Computed properties of InGaAl2Sb4 (P1)

InGaAl2Sb4 was built from InGaAl2Sb4 (Cm; itself made from InAlSb2 by substitution) by rearranging the Al and In atoms into a pattern of space group P1.

VASP relaxed the cell in PBE, with PBE PAW potentials (Al, Ga_d, In_d, Sb), a 450 eV cutoff, Gaussian smearing of 0.02 eV. That geometry also served for the hybrid HSE06 (VASP). A copy was also relaxed with the machine-learned potential PET-MAD-S 1.6.

Computing times, on virtual CPUs of a shared server
Method | k-points | One run
PBE (VASP) | 3×3×3 | 4.9 min on 2 CPUs
revTPSS (VASP) | 3×3×3 | 5.4 min on 4 CPUs
HSE06 (VASP) | 2×2×2 | 6 min on 8 CPUs
PET-MAD-S 1.6 | n/a | under 1 s on 1 CPU
One run is the wall time to compute the 16-atom cell from scratch, at fixed geometry with those k-points, plus any analysis of its bands, orbitals and charges, which differs between methods.

Property | Method and value
Band gap (eV) | PBE gives 0.23, HSE06 gives 0.96
Formation energy (eV/atom) | PBE gives −0.141, PET-MAD-S 1.6 gives −0.240
Volume per atom (Å³) | PBE gives 31.60, PET-MAD-S 1.6 gives 30.64
Bulk modulus (GPa) | PET-MAD-S 1.6 gives 48

The PBE gap is so narrow that the bands may be crossed or inverted.

At 0 K, PET-MAD-S 1.6 finds no imaginary vibration at the zone centre.

The crystal is triclinic (P1). Its primitive cell in POSCAR format:
InGaAl2Sb4
1.0
7.4058 2.2375 0.0021
0.001 8.9447 -0.0017
-1.3544 4.4722 7.6313
Al In Ga Sb
4 2 2 8
Direct
0 0.4998 0.4969
0.0046 0.9967 0.0018
0.0001 0.4993 0.0035
0.5005 0.9997 0.7527
0.9968 0.0038 0.4979
0.5019 0.4975 0.7514
0.4965 0.5028 0.2485
0.5007 0.9997 0.247
0.6354 0.1098 0.945
0.6288 0.6288 0.9454
0.1122 0.617 0.6916
0.1296 0.1293 0.695
0.6287 0.6288 0.4261
0.6069 0.132 0.4336
0.1271 0.6251 0.1874
0.1302 0.1289 0.1761

Al has 4 Sb at 2.69 to 2.73 Å; In has 4 Sb at 2.83 to 2.84 Å; Ga has 4 Sb at 2.69 to 2.72 Å.